Relaxed structures: TaNbCN

One point defect at a time was put into TaNbCN: Nb vacancy (site 1 of 3); Ta vacancy (site 1 of 3). The perfect cell has 24 atoms. Its lattice was held, and the atoms relaxed.

A neutral Nb vacancy (site 1 of 3) in TaNbCN (Pm), 24-atom cell, relaxed in PBEsol (Quantum ESPRESSO):
23
Lattice="4.4121 -4.4108 0.0034 -4.4121 -4.4108 0.0034 0 2.2105 -6.613" pbc="T T T"
C -2.204 -4.405 -6.595
C 2.204 -4.405 -6.595
N 0 -2.197 -6.553
N 0 -6.607 -6.512
N 0 0.018 -4.464
Ta -2.215 -4.407 -4.353
N 0 -4.421 -4.394
Ta 2.215 -4.407 -4.353
C -2.214 -2.201 -4.401
C 2.214 -2.201 -4.401
Ta 0 -2.107 -4.41
Ta 0 -6.703 -4.292
N 0 -2.195 -2.296
N 0 -6.648 -2.215
C -2.232 -4.408 -2.224
C 2.232 -4.408 -2.224
Ta -2.185 -2.204 -2.195
Ta 2.185 -2.204 -2.195
Nb 0 -4.415 -2.089
Nb 0 -6.633 -0.127
Nb -2.257 -4.409 -0.052
Nb 2.257 -4.409 -0.052
Nb 0 -2.184 -0.13

A neutral Ta vacancy (site 1 of 3) in TaNbCN (Pm), 24-atom cell, relaxed in PBEsol (Quantum ESPRESSO):
23
Lattice="4.4121 -4.4108 0.0034 -4.4121 -4.4108 0.0034 0 2.2105 -6.613" pbc="T T T"
C -2.206 -0.001 -6.6
Nb -0.065 -4.409 -6.515
Nb -2.206 -2.281 -6.531
Nb 0.065 0.002 -6.518
Ta 0.003 -6.612 -4.417
N 0.001 -4.407 -4.399
Ta 2.206 -4.409 -4.415
C -2.206 -2.193 -4.364
Ta -0.003 -2.202 -4.421
C 2.206 -2.211 -4.421
N -0.001 0.004 -4.402
Nb -0.059 -4.407 -2.279
Ta 2.206 -2.144 -2.28
Nb 0.059 0.004 -2.282
N -0.006 -6.611 -2.201
C -2.206 -4.406 -2.199
C 2.206 -4.403 -2.221
Ta -2.206 -2.255 -2.186
N 0.006 -2.2 -2.205
N -4.407 -4.414 0.004
N -0.005 -4.414 0.004
Nb 2.206 -4.339 0.003
C 2.206 -2.208 -0.013
